Y2Sc3N5 (R-3m)

The starting structure is that of ScN (Fm-3m), with 2/5 of the Sc replaced by Y in one ordered arrangement.

Method
The DFT code relaxed the cell in PBEsol, with the DFT code's soft PAW datasets, plane waves to 420 eV, Gaussian smearing of 0.1 eV. A copy was also relaxed with the machine-learned potential MACE-MPA-0.

Computing times, on virtual CPUs of a shared Intel Xeon (Granite Rapids) server
Method | k-points | One run
PBEsol | 10×10×10 | 1.7 min on 1 CPU
r2SCAN | 10×10×10 | 1.7 min on 2 CPUs
MACE-MPA-0 | n/a | under 1 s on 1 CPU
One run is the wall time to compute the 10-atom cell from scratch, at fixed geometry with those k-points, plus any analysis of its bands, orbitals and charges, which differs between methods.

The density of states is a broadened average over interpolated bands, and can be 20% or more from the value at the Fermi level itself.

Properties
Property | Method and value
Formation energy (eV/atom) | PBEsol gives −1.929, MACE-MPA-0 gives −1.825
Bulk modulus (GPa) | PBEsol gives 192, MACE-MPA-0 gives 188
Density of states within 0.4 eV of E_F (states/eV per atom) | PBEsol gives 0.04
Shear modulus (GPa) | PBEsol gives 143, MACE-MPA-0 gives 144

Stability
At 0 K, PBEsol finds no imaginary vibration at the zone centre.

Structure
{"space_group": "R-3m (No. 166, hexagonal axes)", "abc_angstrom": [3.273, 3.273, 40.07], "angles": [90, 90, 120], "sites": [["N", "3a", 0, 0, 0], ["N", "6c", 0, 0, 0.3967], ["N", "6c", 0, 0, 0.1984], ["Sc", "6c", 0, 0, 0.3017], ["Sc", "3b", 0, 0, 0.5], ["Y", "6c", 0, 0, 0.0992]]}